Relaxed structures: MgSe

In MgSe, a fraction x of the Mg atoms was replaced by Zn. Every composition used one cell of 12 atoms with 6 of these sites, and the atoms and the lattice relaxed.

MgSe (Cm), relaxed in r2SCAN (our DFT code):
{"group": "Cm", "cell": {"a": 7.302, "b": 4.217, "c": 10.534, "beta": 103.36}, "sites": [["Mg", "2a", 0.0557, 0.5, 0.667], ["Mg", "2a", 0.2781, 0.5, 0.3344], ["Mg", "2a", 0.5, 0.5, 0.9999], ["Se", "2a", 0.1941, 0.5, 0.0825], ["Se", "2a", 0.4162, 0.5, 0.7485], ["Se", "2a", 0.4718, 0, 0.4155]]}

MgSe (Cm), relaxed in optB88-vdW (VASP):
{"group": "Cm", "cell": {"a": 7.319, "b": 4.226, "c": 10.576, "beta": 103.34}, "sites": [["Mg", "2a", 0, 0, 0.0002], ["Mg", "2a", 0.222, 0, 0.6658], ["Mg", "2a", 0.4444, 0, 0.3332], ["Se", "2a", 0.0282, 0.5, 0.5844], ["Se", "2a", 0.0837, 0, 0.2513], ["Se", "2a", 0.3058, 0, 0.9174]]}

MgSe (Cm), relaxed in r2SCAN+D3(BJ) (our DFT code):
{"group": "Cm", "cell": {"a": 7.262, "b": 4.194, "c": 10.474, "beta": 103.36}, "sites": [["Mg", "2a", 0.0557, 0.5, 0.667], ["Mg", "2a", 0.2781, 0.5, 0.3344], ["Mg", "2a", 0.5, 0.5, 0.9999], ["Se", "2a", 0.1941, 0.5, 0.0825], ["Se", "2a", 0.4162, 0.5, 0.7484], ["Se", "2a", 0.4718, 0, 0.4155]]}

MgSe (Cm), relaxed in WC (SIESTA):
{"group": "Cm", "cell": {"a": 7.351, "b": 4.246, "c": 10.574, "beta": 103.41}, "sites": [["Mg", "2a", 0.2219, 0, 0.6652], ["Mg", "2a", 0.4442, 0, 0.3328], ["Mg", "2a", 0.4999, 0.5, 0], ["Se", "2a", 0.0284, 0.5, 0.5846], ["Se", "2a", 0.0838, 0, 0.2519], ["Se", "2a", 0.3058, 0, 0.9178]]}

Mg5ZnSe6 (Cm), relaxed in PBEsol (our DFT code):
{"group": "Cm", "cell": {"a": 20.455, "b": 4.166, "c": 7.233, "beta": 96.8}, "sites": [["Mg", "2a", 0.1644, 0.5, 0.8898], ["Mg", "2a", 0.1673, 0, 0.3868], ["Mg", "2a", 0.3344, 0, 0.781], ["Mg", "2a", 0.335, 0.5, 0.2762], ["Mg", "2a", 0.4997, 0, 0.4991], ["Se", "2a", 0.0374, 0.5, 0.8557], ["Se", "2a", 0.0404, 0, 0.3364], ["Se", "2a", 0.2072, 0, 0.7365], ["Se", "2a", 0.2089, 0.5, 0.2342], ["Se", "2a", 0.374, 0, 0.4596], ["Se", "2a", 0.379, 0.5, 0.9596], ["Zn", "2a", 0.5, 0.5, 0.0011]]}

Mg5ZnSe6 (Cm), relaxed in r2SCAN+D3(BJ) (our DFT code):
{"group": "Cm", "cell": {"a": 20.406, "b": 4.153, "c": 7.205, "beta": 96.78}, "sites": [["Mg", "2a", 0.0004, 0.5, 0.501], ["Mg", "2a", 0.1653, 0, 0.7236], ["Mg", "2a", 0.1657, 0.5, 0.2196], ["Mg", "2a", 0.3328, 0.5, 0.6129], ["Mg", "2a", 0.3352, 0, 0.1102], ["Se", "2a", 0.1216, 0, 0.0406], ["Se", "2a", 0.1259, 0.5, 0.5408], ["Se", "2a", 0.2912, 0, 0.7654], ["Se", "2a", 0.2927, 0.5, 0.2635], ["Se", "2a", 0.4595, 0.5, 0.662], ["Se", "2a", 0.462, 0, 0.1455], ["Zn", "2a", 0.0001, 0, 0.999]]}

Mg5ZnSe6 (Cm), relaxed in HSE06 (our DFT code):
{"group": "Cm", "cell": {"a": 20.545, "b": 4.186, "c": 7.261, "beta": 96.79}, "sites": [["Mg", "2a", 0.0004, 0.5, 0.501], ["Mg", "2a", 0.1654, 0, 0.7234], ["Mg", "2a", 0.1656, 0.5, 0.2199], ["Mg", "2a", 0.3328, 0.5, 0.6127], ["Mg", "2a", 0.3349, 0, 0.1102], ["Se", "2a", 0.122, 0, 0.0407], ["Se", "2a", 0.1259, 0.5, 0.5411], ["Se", "2a", 0.2914, 0, 0.7652], ["Se", "2a", 0.2926, 0.5, 0.2635], ["Se", "2a", 0.4594, 0.5, 0.6611], ["Se", "2a", 0.4617, 0, 0.1462], ["Zn", "2a", 0.0001, 0, 0.999]]}

Mg5ZnSe6 (Cm), relaxed in WC (SIESTA):
{"group": "Cm", "cell": {"a": 20.597, "b": 4.203, "c": 7.281, "beta": 96.76}, "sites": [["Mg", "2a", 0.1645, 0.5, 0.89], ["Mg", "2a", 0.1674, 0, 0.3873], ["Mg", "2a", 0.3344, 0, 0.7807], ["Mg", "2a", 0.335, 0.5, 0.2756], ["Mg", "2a", 0.4996, 0, 0.499], ["Se", "2a", 0.0375, 0.5, 0.8553], ["Se", "2a", 0.0405, 0, 0.3378], ["Se", "2a", 0.2072, 0, 0.7371], ["Se", "2a", 0.2088, 0.5, 0.2346], ["Se", "2a", 0.3739, 0, 0.4588], ["Se", "2a", 0.3788, 0.5, 0.9586], ["Zn", "2a", 0.0002, 0, 0.0012]]}

MgZn2Se3 (Cm), relaxed in PBEsol (our DFT code):
{"group": "Cm", "cell": {"a": 20.049, "b": 4.047, "c": 7.028, "beta": 96.87}, "sites": [["Mg", "2a", 0.1674, 0, 0.7201], ["Mg", "2a", 0.3333, 0, 0.1142], ["Se", "2a", 0.121, 0.5, 0.533], ["Se", "2a", 0.1248, 0, 0.0495], ["Se", "2a", 0.2878, 0.5, 0.2748], ["Se", "2a", 0.2959, 0, 0.7553], ["Se", "2a", 0.4594, 0.5, 0.6523], ["Se", "2a", 0.462, 0, 0.1517], ["Zn", "2a", 0.0015, 0, 0.9996], ["Zn", "2a", 0.1644, 0.5, 0.2257], ["Zn", "2a", 0.3361, 0.5, 0.6105], ["Zn", "2a", 0.4987, 0, 0.4975]]}

MgZn2Se3 (Cm), relaxed in optB88-vdW (VASP):
{"group": "Cm", "cell": {"a": 20.299, "b": 4.101, "c": 7.107, "beta": 96.75}, "sites": [["Mg", "2a", 0.1667, 0.5, 0.8866], ["Mg", "2a", 0.3329, 0.5, 0.2803], ["Se", "2a", 0.0391, 0.5, 0.848], ["Se", "2a", 0.0409, 0, 0.3473], ["Se", "2a", 0.2053, 0.5, 0.2426], ["Se", "2a", 0.211, 0, 0.7283], ["Se", "2a", 0.375, 0.5, 0.9526], ["Se", "2a", 0.378, 0, 0.4645], ["Zn", "2a", 0.0009, 0.5, 0.5022], ["Zn", "2a", 0.1644, 0, 0.3895], ["Zn", "2a", 0.3349, 0, 0.7746], ["Zn", "2a", 0.4986, 0.5, 0.9994]]}

MgZn2Se3 (Cm), relaxed in r2SCAN+D3(BJ) (our DFT code):
{"group": "Cm", "cell": {"a": 20.025, "b": 4.044, "c": 7.018, "beta": 96.81}, "sites": [["Mg", "2a", 0.1666, 0.5, 0.8862], ["Mg", "2a", 0.3328, 0.5, 0.2801], ["Se", "2a", 0.0385, 0.5, 0.848], ["Se", "2a", 0.0408, 0, 0.3474], ["Se", "2a", 0.2047, 0.5, 0.2436], ["Se", "2a", 0.2116, 0, 0.7267], ["Se", "2a", 0.3751, 0.5, 0.9516], ["Se", "2a", 0.3785, 0, 0.466], ["Zn", "2a", 0.0011, 0.5, 0.5021], ["Zn", "2a", 0.1642, 0, 0.3895], ["Zn", "2a", 0.3353, 0, 0.7747], ["Zn", "2a", 0.4986, 0.5, 0]]}

MgZn2Se3 (Cm), relaxed in HSE06 (our DFT code):
{"group": "Cm", "cell": {"a": 20.203, "b": 4.087, "c": 7.092, "beta": 96.8}, "sites": [["Mg", "2a", 0.1668, 0.5, 0.8866], ["Mg", "2a", 0.3331, 0.5, 0.2802], ["Se", "2a", 0.0387, 0.5, 0.8477], ["Se", "2a", 0.0407, 0, 0.3472], ["Se", "2a", 0.205, 0.5, 0.2431], ["Se", "2a", 0.2112, 0, 0.7274], ["Se", "2a", 0.375, 0.5, 0.9521], ["Se", "2a", 0.3781, 0, 0.4656], ["Zn", "2a", 0.001, 0.5, 0.5018], ["Zn", "2a", 0.1645, 0, 0.3894], ["Zn", "2a", 0.3351, 0, 0.775], ["Zn", "2a", 0.4986, 0.5, 0.9996]]}

MgZn2Se3 (Cm), relaxed in WC (SIESTA):
{"group": "Cm", "cell": {"a": 20.196, "b": 4.091, "c": 7.077, "beta": 96.76}, "sites": [["Mg", "2a", 0.1678, 0, 0.7193], ["Mg", "2a", 0.3338, 0, 0.1153], ["Se", "2a", 0.1213, 0.5, 0.5347], ["Se", "2a", 0.1248, 0, 0.048], ["Se", "2a", 0.2877, 0.5, 0.2729], ["Se", "2a", 0.2961, 0, 0.7565], ["Se", "2a", 0.4592, 0.5, 0.6525], ["Se", "2a", 0.4622, 0, 0.1523], ["Zn", "2a", 0.0013, 0, 0.9995], ["Zn", "2a", 0.1638, 0.5, 0.2247], ["Zn", "2a", 0.3356, 0.5, 0.6097], ["Zn", "2a", 0.4988, 0, 0.4986]]}

MgZn5Se6 (Cm), relaxed in r2SCAN (our DFT code):
{"group": "Cm", "cell": {"a": 19.973, "b": 4.034, "c": 6.995, "beta": 96.72}, "sites": [["Mg", "2a", 0.1672, 0, 0.722], ["Se", "2a", 0.1222, 0.5, 0.5319], ["Se", "2a", 0.1236, 0, 0.0498], ["Se", "2a", 0.2917, 0.5, 0.2645], ["Se", "2a", 0.2963, 0, 0.7648], ["Se", "2a", 0.4574, 0, 0.1526], ["Se", "2a", 0.4594, 0.5, 0.6533], ["Zn", "2a", 0.1669, 0.5, 0.2227], ["Zn", "2a", 0.3337, 0, 0.1126], ["Zn", "2a", 0.3358, 0.5, 0.6104], ["Zn", "2a", 0.4989, 0, 0.4974], ["Zn", "2a", 0.4992, 0.5, 0.0021]]}

MgZn5Se6 (Cm), relaxed in PBEsol (our DFT code):
{"group": "Cm", "cell": {"a": 19.875, "b": 4.013, "c": 6.959, "beta": 96.73}, "sites": [["Mg", "2a", 0.1673, 0, 0.7224], ["Se", "2a", 0.1219, 0.5, 0.5306], ["Se", "2a", 0.1233, 0, 0.0509], ["Se", "2a", 0.2917, 0.5, 0.2645], ["Se", "2a", 0.2969, 0, 0.7649], ["Se", "2a", 0.4573, 0, 0.1526], ["Se", "2a", 0.4596, 0.5, 0.6534], ["Zn", "2a", 0.167, 0.5, 0.2225], ["Zn", "2a", 0.3336, 0, 0.1127], ["Zn", "2a", 0.336, 0.5, 0.6101], ["Zn", "2a", 0.4987, 0, 0.4972], ["Zn", "2a", 0.499, 0.5, 0.0022]]}

MgZn5Se6 (Cm), relaxed in r2SCAN+D3(BJ) (our DFT code):
{"group": "Cm", "cell": {"a": 19.867, "b": 4.012, "c": 6.955, "beta": 96.72}, "sites": [["Mg", "2a", 0.1672, 0, 0.7222], ["Se", "2a", 0.1222, 0.5, 0.5319], ["Se", "2a", 0.1235, 0, 0.0497], ["Se", "2a", 0.2917, 0.5, 0.2645], ["Se", "2a", 0.2962, 0, 0.7648], ["Se", "2a", 0.4574, 0, 0.1526], ["Se", "2a", 0.4594, 0.5, 0.6533], ["Zn", "2a", 0.1669, 0.5, 0.2226], ["Zn", "2a", 0.3337, 0, 0.1126], ["Zn", "2a", 0.3358, 0.5, 0.6103], ["Zn", "2a", 0.4989, 0, 0.4975], ["Zn", "2a", 0.4992, 0.5, 0.0021]]}

MgZn5Se6 (Cm), relaxed in HSE06 (our DFT code):
{"group": "Cm", "cell": {"a": 20.066, "b": 4.057, "c": 7.035, "beta": 96.73}, "sites": [["Mg", "2a", 0.167, 0, 0.7219], ["Se", "2a", 0.1226, 0.5, 0.5326], ["Se", "2a", 0.1238, 0, 0.049], ["Se", "2a", 0.2918, 0.5, 0.2646], ["Se", "2a", 0.2958, 0, 0.7648], ["Se", "2a", 0.4576, 0, 0.1526], ["Se", "2a", 0.4594, 0.5, 0.6533], ["Zn", "2a", 0.1668, 0.5, 0.2226], ["Zn", "2a", 0.3336, 0, 0.1124], ["Zn", "2a", 0.3355, 0.5, 0.6107], ["Zn", "2a", 0.499, 0, 0.4976], ["Zn", "2a", 0.4993, 0.5, 0.002]]}

MgZn5Se6 (Cm), relaxed in WC (SIESTA):
{"group": "Cm", "cell": {"a": 20.019, "b": 4.054, "c": 7.02, "beta": 96.73}, "sites": [["Mg", "2a", 0.1678, 0, 0.7225], ["Se", "2a", 0.1221, 0.5, 0.5328], ["Se", "2a", 0.1235, 0, 0.05], ["Se", "2a", 0.2914, 0.5, 0.264], ["Se", "2a", 0.2971, 0, 0.7647], ["Se", "2a", 0.4574, 0, 0.1525], ["Se", "2a", 0.4597, 0.5, 0.6531], ["Zn", "2a", 0.1662, 0.5, 0.2228], ["Zn", "2a", 0.3335, 0, 0.1131], ["Zn", "2a", 0.3359, 0.5, 0.6093], ["Zn", "2a", 0.4986, 0, 0.4971], ["Zn", "2a", 0.499, 0.5, 0.0021]]}

ZnSe (Cm), relaxed in WC (SIESTA):
{"group": "Cm", "cell": {"a": 6.957, "b": 4.02, "c": 10.123, "beta": 103.25}, "sites": [["Se", "2a", 0.0282, 0.5, 0.584], ["Se", "2a", 0.0832, 0, 0.2503], ["Se", "2a", 0.3056, 0, 0.9169], ["Zn", "2a", 0.2226, 0, 0.6672], ["Zn", "2a", 0.4445, 0, 0.3338], ["Zn", "2a", 0.5, 0.5, 0.0001]]}
